Computed properties of LiTaRuSi (F-43m)

The starting structure is a calculated one from the Open Quantum Materials Database.

Structure relaxed by r2SCAN in the program VASP. Also run on that structure: the hybrid HSE06 (VASP).

Computing times, on virtual CPUs of a shared Intel Xeon server
Method | k-points | One run
r2SCAN (VASP) | 9×9×9 | not given
MS2 (GPAW) | 9×9×9 | 61 s on 2 CPUs
HLE17 (VASP) | 9×9×9 | not given
Hartree-Fock (VASP) | 5×5×5 | not given
HSE06 (VASP) | 5×5×5 | not given
RPA@r2SCAN (VASP) | n/a | not given
PBEsol+DMFT (w2dynamics) | 18×18×18 | not given
One run is the wall time to compute the 4-atom cell from scratch, at fixed geometry with those k-points, plus any analysis of its bands, orbitals and charges, which differs between methods. The RPA's time for a cell covers about twenty starts of its program, on the primitive cell and several k-meshes, which count as one run. DMFT's k-points and times are for primitive cells, which can have fewer atoms, and one run covers its bands and all the iterations of its loop.

A mobility here is the drift mobility that phonons alone allow, with no impurities, defects or alloy disorder; a Hall mobility can be 0.6 to 2 times that. It is from the Boltzmann equation at the r2SCAN geometry, with bands fitted to a separate HSE06 run and spin–orbit coupling added. The phonons and couplings are PBEsol's, as the program for them takes no meta-GGA. The phonons are adjusted to match the speeds of sound and zone-centre vibrations of r2SCAN (VASP), and PBEsol's permittivity is lowered by a rule tuned to measured ones. In tests with r2SCAN the mobility was 0.7 to 1.2 times the highest measured one for the purest crystals (Si, Ge, GaAs and InP). Across 33 crystals this ratio was typically 1.3, as it was with PBEsol, and between 0.8 and 5 in four cases out of five. A change of under about 10% can be numerical. For holes, two kinds of valley lie so close in energy that HSE06's usual error could change the mobility greatly.

data_LiTaRuSi
_symmetry_space_group_name_H-M 'F-43m'
_symmetry_Int_Tables_number 216
_cell_length_a 6.014
_cell_length_b 6.014
_cell_length_c 6.014
_cell_angle_alpha 90
_cell_angle_beta 90
_cell_angle_gamma 90
loop_
_atom_site_label
_atom_site_fract_x
_atom_site_fract_y
_atom_site_fract_z
Li1 0 0 0
Si1 0.25 0.25 0.75
Ru1 0 0 0.5
Ta1 0.25 0.25 0.25

Property | Method and value
Band gap (eV) | r2SCAN gives 0.74, HSE06 gives 1.14
Formation energy (eV/atom) | r2SCAN gives −0.550
Volume per atom (Å³) | r2SCAN gives 13.60
Electron mobility at 300 K (mean over directions), in cm²/(V s) | r2SCAN gives 448

In r2SCAN the gap is indirect; the valence edge is mainly Ru d and Ta d; the conduction edge is mainly Ta d. Hartree-Fock typically makes a semiconductor's gap 5.9 eV too wide. Hartree-Fock in the program VASP disagrees on the band gap, giving 6.39 eV. Dynamical mean-field theory (PBEsol+DMFT in w2dynamics; U = 4.7 eV and J = 0.62 eV on Ru d) describes the paramagnet at 600 K. Such results depend on U and J, and a gap is typically 0.6 eV off. The paramagnet is an insulator, whose states are 35% Ru d just below the gap and 7% just above. It has a gap of about 0.6 eV and no large unscreened d moment.

At 0 K, r2SCAN finds no imaginary vibration at the zone centre. The RPA's numerical error is about 5 meV per atom in a crystal with a clear gap and 15 in one without, or at times three times that, so it doesn't resolve smaller differences. In RPA@r2SCAN (VASP), at the r2SCAN geometry, this crystal's formation energy from the elements is −0.489 eV/atom.